Relaxed structures from a DFT study of interstitial W in ZrSiO4 (I41/amd)

They can include metastable forms and reference structures, such as a clean host or a free molecule. Learned potentials proposed many of the starting structures, and made any amorphous part.

A periodic cell (O64Si16WZr16, charge -4), relaxed in DD-RSH-CAM:
97
Lattice="6.6226 -6.6226 5.988 6.6226 6.6226 5.988 -6.6226 -6.6226 5.988" pbc="T T T"
W 1.644 0.139 1.493
O -1.194 -1.675 2.631
O 1.249 -1.76 2.698
Zr 3.114 1.522 3.514
Si 0 -1.634 3.713
O 3.338 -2.934 4.236
O 3.323 -0.521 4.264
O -0.022 -2.849 4.803
O 0.026 -0.444 4.81
Zr -0.078 -4.956 5.241
Si 3.318 -1.724 5.299
O -2.189 -4.984 5.596
O 4.477 -4.975 5.615
O 2.055 -4.976 5.699
O 2.094 1.535 5.713
O 4.592 1.598 5.753
O 2.096 -1.731 6.345
O 4.516 -1.692 6.376
Si -3.595 -4.874 6.545
Zr 6.517 4.902 6.604
Si 3.315 -4.98 6.718
Zr -0.013 -1.663 6.696
Zr 6.619 -1.723 6.749
Si 3.329 1.593 6.718
O 6.182 -6.371 6.992
O -0.047 -3.782 7.141
O 6.618 2.8 7.129
O -0.011 -6.193 7.169
O 6.655 0.381 7.187
O 6.53 -3.721 7.259
O -3.234 -3.722 7.705
O 3.308 -6.193 7.793
O 3.344 -3.782 7.821
O 3.327 0.4 7.816
O 3.287 2.833 7.78
O -2.89 -6.363 7.965
Zr 3.343 -8.268 8.194
Si -0.018 -4.98 8.243
Si 6.639 1.62 8.221
Zr 3.309 -1.663 8.266
Zr -3.221 -8.341 8.356
Si 6.895 -4.869 8.422
O -1.22 -1.692 8.585
O 1.201 -1.733 8.614
O -1.123 -8.377 8.68
O 1.267 -8.318 8.695
O 7.803 -1.661 8.693
O 5.385 -1.632 8.696
O -1.181 -4.975 9.347
O 1.241 -4.976 9.262
O 5.419 1.66 9.282
O 7.827 1.653 9.317
O 5.486 -4.98 9.368
Zr 3.374 -4.956 9.721
O 7.757 -4.24 9.683
Si -0.021 -1.726 9.66
Zr 9.962 1.607 9.744
Zr 3.295 1.731 9.673
Si 0.058 -8.344 9.773
Si 6.585 -1.629 9.767
O 3.503 -9.357 10.011
O 9.953 -2.884 10.084
O 9.896 -0.477 10.148
O 3.306 -7.006 10.155
O 3.317 -2.85 10.159
O 3.268 -0.444 10.153
O -0.042 -2.935 10.725
O -0.024 -0.522 10.694
O 0.023 -7.101 10.802
O 6.613 -0.383 10.795
O -0.033 -9.507 10.866
O 6.414 -2.734 10.941
Si 3.333 -8.252 11.184
Zr -0.043 -5.017 11.205
Si 9.86 -1.721 11.177
Si 3.295 -1.634 11.248
O 2.164 -10.868 11.27
Zr 6.624 -4.892 11.278
Zr 0.185 -11.725 11.45
O 2.091 -4.97 11.633
O 4.5 -4.964 11.669
O 2.115 -8.284 12.258
O 4.533 -8.254 12.254
O 2.047 -1.759 12.265
O 11.041 -1.756 12.27
O 4.488 -1.673 12.331
O 8.651 -1.695 12.255
Si 3.279 -5.003 12.729
Zr 6.575 -1.644 12.757
O 6.592 -6.222 13.134
O 6.632 -3.79 13.17
O 3.262 -6.241 13.764
O 3.299 -3.821 13.82
Zr 3.299 -8.346 14.2
Si 6.59 -5.03 14.233
O 7.825 -5.086 15.238
O 5.325 -5.025 15.194

A periodic cell (O64Si16WZr16, charge +4), relaxed in DD-RSH-CAM:
97
Lattice="6.6226 -6.6226 5.988 6.6226 6.6226 5.988 -6.6226 -6.6226 5.988" pbc="T T T"
O 1.146 -1.507 2.531
O -1.262 -1.753 2.694
Si -0.025 -1.616 3.737
Zr 3.392 1.668 3.783
O 3.318 -0.474 4.115
O 3.317 -2.88 4.176
O 0.085 -2.84 4.778
O -0.012 -0.394 4.788
Zr 0.02 -4.96 5.223
Si 3.307 -1.647 5.249
O 4.45 -4.977 5.629
O -2.09 -4.882 5.573
O 2.072 1.637 5.558
O 4.496 1.659 5.645
O 2.068 -4.983 5.675
O -4.562 -5.101 5.896
O 2.101 -1.644 6.321
O 4.523 -1.642 6.308
Si -3.13 -4.875 6.743
Si 3.254 1.648 6.688
Zr 6.336 4.689 6.742
Si 3.268 -4.976 6.754
Zr 0.018 -1.661 6.765
Zr 6.635 -1.632 6.753
W -5.136 -6.576 7.058
O -0.037 -6.161 7.14
O 6.471 -3.722 7.098
O 6.64 2.758 7.149
O 6.244 -6.138 7.23
O -0.022 -3.739 7.169
O 6.619 0.393 7.153
O -3.217 -6.274 7.665
O 3.321 -6.176 7.837
O 3.314 -3.769 7.821
O 3.268 0.453 7.78
O 3.255 2.852 7.777
O -3.164 -3.778 7.871
Si 0.001 -4.963 8.224
Si 6.429 -4.831 8.231
Zr 3.332 -1.67 8.213
Si 6.619 1.569 8.239
Zr -3.115 -8.439 8.329
Zr 3.257 -8.271 8.266
O 7.842 -1.698 8.645
O -1.161 -8.292 8.68
O 1.226 -8.245 8.652
O 7.937 -5.28 8.694
O 5.423 -1.682 8.664
O -1.177 -1.556 8.749
O 1.245 -1.631 8.709
O -1.212 -5.021 9.31
O 1.199 -4.969 9.31
O 5.401 1.636 9.276
O 7.812 1.61 9.32
O 5.441 -4.843 9.444
Zr 3.352 1.658 9.611
Si 0.054 -8.255 9.74
Si 6.642 -1.681 9.733
Zr 9.859 1.601 9.749
Zr 3.266 -4.98 9.753
Si 0.056 -1.626 9.797
O 9.884 -2.891 10.15
O 3.257 -9.529 10.167
O 3.326 -7.09 10.168
O 3.327 -2.876 10.156
O 9.896 -0.465 10.157
O 3.406 -0.418 10.161
O 0.029 -9.477 10.787
O 0.027 -7.069 10.816
O -0.044 -2.889 10.818
O 6.7 -2.91 10.796
O 6.615 -0.466 10.805
O 0.151 -0.463 11.024
Zr -0.191 -11.462 11.13
Si 3.327 -8.307 11.241
Zr 0.008 -5.026 11.207
Si 3.476 -1.661 11.176
Si 9.846 -1.679 11.21
Zr 6.521 -4.96 11.375
O 2.077 -4.984 11.646
O 4.483 -4.979 11.707
O 2.126 -8.327 12.328
O 4.546 -8.304 12.317
O 4.6 -1.763 12.312
O 11.036 -1.698 12.303
O 8.681 -1.646 12.309
O 2.218 -1.544 12.267
Si 3.258 -4.998 12.745
Zr 6.666 -1.636 12.708
O 6.625 -6.175 13.177
O 6.628 -3.763 13.188
O 3.272 -6.189 13.827
O 3.242 -3.78 13.818
Zr 3.335 -8.258 14.231
Si 6.629 -4.974 14.254
O 5.38 -4.963 15.299
O 7.798 -4.986 15.374

A periodic cell (O64Si16WZr16, charge +3, net moment 1 μB), relaxed in DD-RSH-CAM:
97
Lattice="6.6226 -6.6226 5.988 6.6226 6.6226 5.988 -6.6226 -6.6226 5.988" pbc="T T T"
O -1.231 -1.736 2.659
O 1.217 -1.556 2.679
Si -0.046 -1.647 3.751
Zr 3.447 1.689 3.788
O 3.338 -0.455 4.139
O 3.343 -2.882 4.191
O 0.038 -2.862 4.798
O -0.041 -0.416 4.799
Zr 0.031 -4.975 5.207
Si 3.31 -1.647 5.249
O -2.085 -4.861 5.535
O 4.462 -4.979 5.63
O 2.091 1.638 5.566
O 4.515 1.666 5.648
O 2.076 -4.983 5.663
O -4.557 -5.197 6.066
O 2.094 -1.65 6.309
O 4.517 -1.639 6.32
Zr 6.422 4.829 6.642
Si 3.274 -4.975 6.744
Zr -0.005 -1.672 6.74
Zr 6.614 -1.639 6.744
Si 3.269 1.648 6.688
Si -3.069 -4.881 6.754
O -0.024 -6.177 7.141
O -0.013 -3.766 7.149
O 6.467 -3.753 7.107
O 6.636 0.43 7.136
O 6.651 2.833 7.126
O 6.253 -6.197 7.205
W -4.969 -6.525 7.479
O -2.953 -6.189 7.758
O 3.321 -6.178 7.821
O 3.31 -3.766 7.813
O 3.281 0.449 7.774
O 3.268 2.85 7.772
O -3.168 -3.748 7.855
Zr 3.278 -8.273 8.24
Si 0.023 -4.975 8.218
Si 6.369 -4.887 8.207
Zr 3.301 -1.672 8.222
Si 6.638 1.629 8.206
Zr -3.133 -8.411 8.322
O 7.812 -1.697 8.639
O -1.222 -1.638 8.642
O -1.138 -8.324 8.666
O 1.24 -8.266 8.652
O 1.201 -1.65 8.654
O 5.395 -1.681 8.664
O 7.859 -5.203 8.892
O 5.416 1.648 9.245
O -1.164 -4.978 9.333
O 1.221 -4.983 9.3
O 7.824 1.641 9.303
O 5.385 -4.865 9.426
Zr 3.372 1.652 9.599
Si 0.062 -8.291 9.744
Si 6.613 -1.685 9.729
Si -0.015 -1.648 9.714
Zr 9.89 1.619 9.738
Zr 3.266 -4.974 9.755
O 9.881 -2.882 10.145
O 9.897 -0.46 10.141
O 3.252 -9.532 10.153
O 3.318 -7.091 10.151
O 3.258 -2.862 10.163
O 3.338 -0.415 10.161
O 0.036 -9.505 10.805
O 0.021 -7.084 10.809
O -0.05 -2.883 10.773
O 6.665 -2.91 10.798
O -0.044 -0.456 10.824
O 6.6 -0.469 10.799
Zr -0.149 -11.558 11.175
Si 3.305 -8.307 11.221
Zr 0.028 -5.006 11.213
Si 9.853 -1.667 11.206
Si 3.341 -1.646 11.209
Zr 6.548 -4.971 11.351
O 2.095 -4.981 11.646
O 4.503 -4.974 11.704
O 2.106 -8.318 12.312
O 4.523 -8.301 12.286
O 4.523 -1.734 12.303
O 11.054 -1.702 12.283
O 2.073 -1.552 12.276
O 8.677 -1.642 12.299
Si 3.28 -4.992 12.744
Zr 6.637 -1.65 12.711
O 6.637 -6.174 13.176
O 6.65 -3.773 13.178
O 3.283 -6.191 13.815
O 3.267 -3.789 13.824
Zr 3.304 -8.26 14.207
Si 6.65 -4.975 14.263
O 5.403 -4.957 15.302
O 7.828 -4.985 15.384

A periodic cell (O64Si16WZr16, charge -1, atomic moments summing to 0.9 μB), relaxed in r2SCAN:
97
Lattice="6.6226 -6.6226 5.988 6.6226 6.6226 5.988 -6.6226 -6.6226 5.988" pbc="T T T"
O 1.173 -1.562 2.601
O -1.278 -1.721 2.692
Si -0.037 -1.593 3.717
Zr 3.187 1.637 3.663
O 3.31 -0.446 4.136
O 3.287 -2.881 4.169
O 0.07 -2.829 4.767
O 0.014 -0.383 4.796
Zr 0.066 -4.929 5.192
Si 3.313 -1.65 5.228
O -2.003 -4.81 5.55
O 4.484 -4.903 5.604
O 2.096 -4.97 5.665
O 2.098 1.559 5.704
O 4.547 1.609 5.66
O -4.446 -5.035 5.807
O 4.536 -1.66 6.293
O 2.105 -1.642 6.307
Zr 6.492 4.897 6.621
Si 3.323 -4.979 6.729
Si -3.077 -4.855 6.716
Zr 6.626 -1.702 6.749
Zr 0.008 -1.629 6.701
Si 3.339 1.611 6.725
O 6.118 -6.285 7.037
O 0.004 -6.159 7.144
O 0.012 -3.728 7.143
O 6.619 2.825 7.115
O 6.566 -3.757 7.195
O 6.656 0.387 7.156
W -5.016 -6.438 7.353
O -2.897 -6.174 7.679
O 3.301 -6.209 7.784
O 3.34 -3.763 7.798
O -3.189 -3.691 7.801
O 3.356 0.409 7.827
O 3.302 2.839 7.8
Zr 3.29 -8.301 8.215
Si 0.011 -4.948 8.23
Zr 3.323 -1.679 8.221
Si 6.641 1.627 8.194
Zr -3.252 -8.326 8.258
Si 6.816 -4.898 8.387
O 1.238 -1.694 8.632
O -1.217 -1.647 8.598
O -1.182 -8.313 8.686
O 1.235 -8.288 8.667
O 7.831 -1.663 8.704
O 5.395 -1.644 8.656
O -1.202 -4.958 9.307
O 1.249 -4.974 9.281
O 5.457 -4.994 9.347
O 5.42 1.653 9.254
O 7.86 1.67 9.274
O 7.762 -4.303 9.639
Zr 3.368 -4.994 9.715
Si -0.005 -1.694 9.669
Zr 3.341 1.636 9.685
Zr 9.952 1.653 9.718
Si 0.034 -8.325 9.756
Si 6.589 -1.63 9.758
O 3.298 -7.08 10.144
O 3.349 -2.897 10.121
O 9.96 -2.875 10.123
O 3.245 -9.53 10.16
O 3.325 -0.447 10.192
O 9.915 -0.435 10.16
O -0.053 -2.918 10.727
O -0.009 -0.477 10.723
O 0.03 -9.539 10.828
O 0.026 -7.095 10.808
O 6.615 -0.367 10.778
O 6.408 -2.75 10.925
Si 3.299 -8.296 11.217
Zr -0.015 -5.005 11.189
Si 3.328 -1.709 11.217
Si 9.864 -1.683 11.201
Zr -0.055 -11.662 11.328
Zr 6.619 -4.871 11.293
O 2.091 -4.981 11.633
O 4.52 -4.972 11.664
O 4.546 -8.281 12.249
O 2.071 -1.804 12.243
O 2.104 -8.299 12.321
O 4.506 -1.685 12.328
O 8.64 -1.68 12.262
O 11.045 -1.726 12.294
Si 3.293 -4.982 12.716
Zr 6.588 -1.618 12.753
O 6.643 -6.193 13.185
O 6.653 -3.745 13.208
O 3.307 -6.203 13.786
O 3.314 -3.784 13.809
Zr 3.307 -8.258 14.232
Si 6.658 -4.984 14.268
O 5.412 -4.987 15.304
O 7.879 -5.011 15.339

A periodic cell (O64Si16WZr16, charge -1, atomic moments summing to 0.9 μB), relaxed in r2SCAN:
97
Lattice="6.6226 -6.6226 5.988 6.6226 6.6226 5.988 -6.6226 -6.6226 5.988" pbc="T T T"
O 0.505 0.337 1.049
O -1.173 -1.563 2.601
O 1.277 -1.721 2.692
Si 0.037 -1.593 3.717
Zr 3.255 1.628 3.727
O 3.378 -2.908 4.172
O 3.325 -0.457 4.155
O -0.071 -2.829 4.768
O -0.015 -0.383 4.796
Zr -0.066 -4.929 5.192
Si 3.323 -1.673 5.229
O 2.003 -4.811 5.55
O -4.484 -4.904 5.604
O 4.532 1.642 5.645
O -2.096 -4.97 5.665
O 2.103 1.651 5.676
O 4.446 -5.035 5.808
O 2.076 -1.659 6.261
O 4.519 -1.677 6.333
Zr 6.753 4.897 6.621
Si -3.323 -4.979 6.729
Si 3.077 -4.855 6.717
Zr 6.619 -1.701 6.749
Zr -0.008 -1.629 6.701
Si 3.33 1.641 6.728
O -0.005 -6.159 7.144
O -0.012 -3.728 7.143
O 6.627 2.825 7.115
O 6.68 -3.757 7.194
O 6.589 0.388 7.157
W 5.016 -6.438 7.353
O 2.896 -6.174 7.68
O -3.302 -6.209 7.784
O -3.341 -3.764 7.798
O 3.189 -3.69 7.801
O 3.315 0.42 7.797
O 3.309 2.839 7.821
Zr -3.29 -8.301 8.215
Si -0.011 -4.948 8.23
Zr 3.316 -1.635 8.244
Si 6.605 1.627 8.194
Zr 3.252 -8.325 8.258
Si 6.43 -4.898 8.387
O -1.238 -1.694 8.632
O 1.217 -1.646 8.598
O -1.236 -8.288 8.666
O 1.181 -8.313 8.686
O 5.414 -1.663 8.703
O 7.85 -1.643 8.656
O -1.249 -4.974 9.281
O 1.202 -4.958 9.307
O 7.788 -4.994 9.347
O 5.386 1.67 9.273
O 7.826 1.653 9.254
O 5.484 -4.302 9.639
Zr 3.436 -4.986 9.652
Si 0.005 -1.693 9.669
Zr 9.904 1.636 9.685
Zr 3.293 1.653 9.718
Si -0.034 -8.325 9.756
Si 6.656 -1.63 9.758
O 3.312 -7.068 10.124
O 3.286 -2.875 10.123
O 9.896 -2.897 10.121
O 3.335 -9.503 10.157
O 3.331 -0.435 10.16
O 9.921 -0.447 10.192
O 0.053 -2.918 10.727
O 0.01 -0.477 10.723
O -0.031 -9.539 10.828
O -0.027 -7.095 10.808
O 6.629 -0.367 10.778
O 6.836 -2.75 10.925
Si 3.309 -8.272 11.216
Zr 0.015 -5.005 11.189
Si 3.381 -1.683 11.201
Si 9.917 -1.709 11.217
Zr 0.055 -11.662 11.328
Zr 6.626 -4.871 11.294
O 2.075 -5.013 11.648
O 4.525 -5.063 11.693
O 11.175 -1.804 12.242
O 2.086 -8.283 12.281
O 4.517 -8.265 12.295
O 2.2 -1.727 12.294
O 4.605 -1.68 12.262
O 8.739 -1.685 12.327
Si 3.284 -5.011 12.713
Zr 6.657 -1.618 12.753
O 6.602 -6.193 13.185
O 6.592 -3.745 13.208
O 3.266 -6.214 13.815
O 3.321 -3.784 13.788
Zr 3.3 -8.302 14.209
Si 6.588 -4.984 14.269
O 5.367 -5.011 15.339
O 7.833 -4.987 15.304

A periodic cell (O64Si16WZr16, charge -3, atomic moments summing to 0.9 μB), relaxed in r2SCAN:
97
Lattice="6.6226 -6.6226 5.988 6.6226 6.6226 5.988 -6.6226 -6.6226 5.988" pbc="T T T"
O 0.383 0.292 0.99
O 1.196 -1.656 2.626
O -1.257 -1.802 2.705
Si 0.001 -1.643 3.721
Zr 3.234 1.664 3.719
O 3.088 -2.761 4.034
O 3.324 -0.388 4.164
O 0.042 -2.867 4.805
O -0.033 -0.433 4.804
Si 3.293 -1.641 5.198
Zr 0.092 -4.959 5.255
O 4.497 -4.228 5.308
O -4.496 -4.962 5.618
O 2.204 -4.996 5.631
O -2.05 -4.973 5.688
O 2.108 1.637 5.664
O 4.542 1.658 5.657
O 4.528 -1.666 6.264
O 2.091 -1.636 6.281
Si 3.623 -4.887 6.572
Zr 6.735 4.86 6.629
Si -3.312 -4.973 6.715
Zr 0.014 -1.663 6.705
Zr 6.628 -1.72 6.75
Si 3.33 1.604 6.731
O 6.674 2.79 7.133
O 0.011 -6.196 7.175
O 0.053 -3.764 7.153
O 6.697 -3.738 7.223
O 6.604 0.37 7.179
W 4.978 -6.519 7.482
O 3.254 -3.739 7.74
O -3.308 -6.196 7.786
O -3.35 -3.764 7.809
O 3.345 0.371 7.782
O 3.276 2.791 7.828
O 2.947 -6.325 7.98
Zr -3.34 -8.27 8.199
Si 0.014 -4.973 8.247
Zr 3.321 -1.721 8.212
Si 6.619 1.603 8.231
Zr 3.215 -8.383 8.331
Si 6.324 -4.883 8.394
O -1.215 -1.735 8.624
O 1.228 -1.669 8.61
O -1.278 -8.334 8.699
O 1.138 -8.341 8.675
O 5.421 -1.666 8.698
O 7.859 -1.635 8.681
O -1.247 -4.974 9.274
O 1.199 -4.963 9.343
O 7.744 -4.993 9.333
O 7.841 1.637 9.298
O 5.407 1.657 9.305
Zr 3.42 -5.033 9.61
O 5.449 -4.225 9.656
Si 0.011 -1.711 9.676
Zr 3.304 1.606 9.743
Zr 9.949 1.725 9.689
Si -0.051 -8.337 9.763
Si 6.656 -1.642 9.764
O 3.242 -2.9 10.111
O 3.276 -9.561 10.215
O 3.349 -7.118 10.23
O 9.908 -2.866 10.156
O 3.355 -0.468 10.152
O 9.986 -0.431 10.16
O 0.051 -2.939 10.733
O -0.024 -0.496 10.718
O 0.083 -9.525 10.839
O -0.028 -7.092 10.798
O 6.625 -0.389 10.798
O 6.862 -2.761 10.928
Zr 0.022 -5.019 11.207
Si 3.379 -1.714 11.187
Si 9.95 -1.643 11.241
Zr -0.095 -11.657 11.342
Si 3.315 -8.333 11.272
Zr 6.622 -4.898 11.262
O 4.552 -5.082 11.704
O 2.08 -5.026 11.656
O 4.542 -8.356 12.324
O 2.099 -8.292 12.339
O 11.207 -1.802 12.259
O 2.19 -1.721 12.275
O 4.605 -1.711 12.251
O 8.755 -1.656 12.336
Si 3.3 -5.025 12.706
Zr 6.668 -1.647 12.752
O 6.666 -6.226 13.142
O 6.631 -3.773 13.182
O 3.282 -6.226 13.796
O 3.319 -3.773 13.756
Zr 3.313 -8.284 14.245
Si 6.649 -5.024 14.233
O 5.397 -5.081 15.234
O 7.87 -5.026 15.28
